Relaxed structures: C18H10Cl2N2

In C18H10Cl2N2, every Cl atom was replaced by F, Br or I. Each began in the structure of C18H10Cl2N2, and the atoms and the lattice relaxed within its symmetry.

C18H10F2N2 (P21/c), relaxed in rVV10 (doubtful: two programs disagree under rVV10):
{"group": "P2_1/c", "cell": {"a": 13.972, "b": 5.674, "c": 7.821, "beta": 100.02}, "sites": [["C", "4e", 0.126, 0.5757, 0.6325], ["C", "4e", 0.1391, 0.1398, 0.2211], ["C", "4e", 0.2036, 0.7325, 0.6422], ["C", "4e", 0.2263, 0.2095, 0.3217], ["C", "4e", 0.2925, 0.6678, 0.7431], ["C", "4e", 0.305, 0.0519, 0.333], ["C", "4e", 0.4038, 0.0567, 0.4266], ["C", "4e", 0.4477, 0.663, 0.89], ["C", "4e", 0.4567, 0.2225, 0.5386], ["F", "4e", 0.0609, 0.2096, 0.7063], ["H", "4e", 0.0555, 0.6212, 0.5576], ["H", "4e", 0.194, 0.5993, 0.0746], ["H", "4e", 0.2319, 0.1222, 0.8897], ["H", "4e", 0.3926, 0.551, 0.2233], ["H", "4e", 0.4247, 0.1101, 0.0672], ["N", "4e", 0.3787, 0.7054, 0.2808]]}

C18H10F2N2 (P21/c), relaxed in r2SCAN+D3(BJ) (doubtful: two programs disagree under rVV10):
{"group": "P2_1/c", "cell": {"a": 14.167, "b": 5.684, "c": 7.686, "beta": 100.79}, "sites": [["C", "4e", 0.1282, 0.5714, 0.6395], ["C", "4e", 0.1429, 0.1429, 0.2286], ["C", "4e", 0.2037, 0.7282, 0.6469], ["C", "4e", 0.2301, 0.2113, 0.3275], ["C", "4e", 0.2925, 0.6648, 0.7463], ["C", "4e", 0.3067, 0.0537, 0.3367], ["C", "4e", 0.405, 0.0575, 0.4285], ["C", "4e", 0.4466, 0.6615, 0.8902], ["C", "4e", 0.459, 0.222, 0.5402], ["F", "4e", 0.0672, 0.2086, 0.7163], ["H", "4e", 0.0578, 0.6153, 0.5658], ["H", "4e", 0.1929, 0.6049, 0.0785], ["H", "4e", 0.2371, 0.1215, 0.8961], ["H", "4e", 0.3892, 0.5554, 0.2237], ["H", "4e", 0.4287, 0.1115, 0.0703], ["N", "4e", 0.377, 0.7087, 0.2818]]}

C18H10Br2N2 (P21/c), relaxed in rVV10 (doubtful: two programs disagree under rVV10):
{"group": "P2_1/c", "cell": {"a": 15.008, "b": 5.849, "c": 7.768, "beta": 99.48}, "sites": [["Br", "4e", 0.0637, 0.1599, 0.688], ["C", "4e", 0.1553, 0.5748, 0.6241], ["C", "4e", 0.1658, 0.1363, 0.2119], ["C", "4e", 0.2273, 0.7279, 0.6368], ["C", "4e", 0.2469, 0.2031, 0.3137], ["C", "4e", 0.309, 0.6652, 0.7399], ["C", "4e", 0.3199, 0.0495, 0.3281], ["C", "4e", 0.4111, 0.0546, 0.4242], ["C", "4e", 0.4521, 0.6599, 0.8906], ["C", "4e", 0.4595, 0.2173, 0.5355], ["H", "4e", 0.0906, 0.6198, 0.5463], ["H", "4e", 0.2188, 0.6079, 0.0701], ["H", "4e", 0.2528, 0.1334, 0.882], ["H", "4e", 0.402, 0.5608, 0.2244], ["H", "4e", 0.4295, 0.1194, 0.062], ["N", "4e", 0.3887, 0.711, 0.2812]]}

C18H10Br2N2 (P21/c), relaxed in r2SCAN+D3(BJ) (doubtful: two programs disagree under rVV10):
{"group": "P2_1/c", "cell": {"a": 14.919, "b": 5.83, "c": 7.817, "beta": 99.09}, "sites": [["Br", "4e", 0.0661, 0.1607, 0.6905], ["C", "4e", 0.1573, 0.5728, 0.6265], ["C", "4e", 0.1674, 0.1376, 0.2134], ["C", "4e", 0.2295, 0.725, 0.6385], ["C", "4e", 0.2481, 0.204, 0.3143], ["C", "4e", 0.3107, 0.6626, 0.7405], ["C", "4e", 0.321, 0.0509, 0.3285], ["C", "4e", 0.4117, 0.0554, 0.4244], ["C", "4e", 0.4528, 0.6582, 0.8905], ["C", "4e", 0.4594, 0.2166, 0.5356], ["H", "4e", 0.093, 0.6175, 0.5497], ["H", "4e", 0.2214, 0.6117, 0.0722], ["H", "4e", 0.2535, 0.1334, 0.8821], ["H", "4e", 0.4036, 0.5643, 0.226], ["H", "4e", 0.4293, 0.1209, 0.0624], ["N", "4e", 0.3902, 0.7146, 0.2808]]}

C18H10I2N2 (P21/c), relaxed in rVV10:
{"group": "P2_1/c", "cell": {"a": 15.615, "b": 5.815, "c": 8.04, "beta": 98.14}, "sites": [["C", "4e", 0.1753, 0.5784, 0.63], ["C", "4e", 0.1823, 0.1316, 0.2181], ["C", "4e", 0.2454, 0.7292, 0.6405], ["C", "4e", 0.2587, 0.1988, 0.3179], ["C", "4e", 0.322, 0.6658, 0.7421], ["C", "4e", 0.3297, 0.0479, 0.3303], ["C", "4e", 0.4157, 0.0538, 0.4252], ["C", "4e", 0.4568, 0.6593, 0.8911], ["C", "4e", 0.4593, 0.2161, 0.5358], ["H", "4e", 0.1147, 0.6256, 0.5537], ["H", "4e", 0.2393, 0.6073, 0.0739], ["H", "4e", 0.2627, 0.1392, 0.8869], ["H", "4e", 0.4126, 0.5606, 0.2279], ["H", "4e", 0.4292, 0.1214, 0.0624], ["I", "4e", 0.0719, 0.1498, 0.7003], ["N", "4e", 0.3986, 0.7122, 0.2816]]}

C18H10I2N2 (P21/c), relaxed in r2SCAN+D3(BJ):
{"group": "P2_1/c", "cell": {"a": 15.425, "b": 5.877, "c": 8.069, "beta": 97.1}, "sites": [["C", "4e", 0.1775, 0.5745, 0.6317], ["C", "4e", 0.1839, 0.133, 0.2177], ["C", "4e", 0.2476, 0.7239, 0.6435], ["C", "4e", 0.2597, 0.1983, 0.3173], ["C", "4e", 0.3235, 0.662, 0.7444], ["C", "4e", 0.3305, 0.0484, 0.3312], ["C", "4e", 0.416, 0.0536, 0.4258], ["C", "4e", 0.4574, 0.6566, 0.8924], ["C", "4e", 0.459, 0.2131, 0.5351], ["H", "4e", 0.1173, 0.6203, 0.5559], ["H", "4e", 0.242, 0.615, 0.0781], ["H", "4e", 0.2632, 0.142, 0.8848], ["H", "4e", 0.4145, 0.5692, 0.2308], ["H", "4e", 0.4285, 0.127, 0.0614], ["I", "4e", 0.0745, 0.1504, 0.697], ["N", "4e", 0.4, 0.7177, 0.2839]]}
